Relaxed structures: Hf2ZrCN2

In Hf2ZrCN2, every Zr atom was replaced by Ti or Nb. Each began in the structure of Hf2ZrCN2, and the atoms and the lattice relaxed within its symmetry.

Hf2TiCN2 (Imm2), relaxed in r2SCAN (VASP):
{"group": "Imm2", "cell": {"a": 3.161, "b": 4.489, "c": 9.477}, "sites": [["C", "2b", 0, 0.5, 0.671], ["Hf", "2a", 0, 0, 0.0017], ["Hf", "2a", 0, 0, 0.6686], ["N", "2b", 0, 0.5, 0.3324], ["N", "2b", 0, 0.5, 0.999], ["Ti", "2a", 0, 0, 0.3273]]}

Hf2NbCN2 (Imm2), relaxed in r2SCAN (VASP):
{"group": "Imm2", "cell": {"a": 3.191, "b": 4.51, "c": 9.616}, "sites": [["C", "2b", 0, 0.5, 0.6649], ["Hf", "2a", 0, 0, 0.004], ["Hf", "2a", 0, 0, 0.6698], ["N", "2b", 0, 0.5, 0.0046], ["N", "2b", 0, 0.5, 0.3329], ["Nb", "2a", 0, 0, 0.3238]]}

Hf2TiCN2 (Imm2), held on the lattice of Hf2ZrCN2, relaxed in r2SCAN (VASP):
{"group": "Imm2", "cell": {"a": 3.238, "b": 4.574, "c": 9.732}, "sites": [["C", "2b", 0, 0.5, 0.6696], ["Hf", "2a", 0, 0, 0.0025], ["Hf", "2a", 0, 0, 0.6693], ["N", "2b", 0, 0.5, 0.0016], ["N", "2b", 0, 0.5, 0.3321], ["Ti", "2a", 0, 0, 0.3249]]}

Hf2TiCN2 (Imm2), held on the lattice of Hf2ZrCN2, relaxed in PBEsol (VASP):
{"group": "Imm2", "cell": {"a": 3.22, "b": 4.549, "c": 9.667}, "sites": [["C", "2b", 0, 0.5, 0.6707], ["Hf", "2a", 0, 0, 0.0017], ["Hf", "2a", 0, 0, 0.669], ["N", "2b", 0, 0.5, 0.0003], ["N", "2b", 0, 0.5, 0.332], ["Ti", "2a", 0, 0, 0.3262]]}
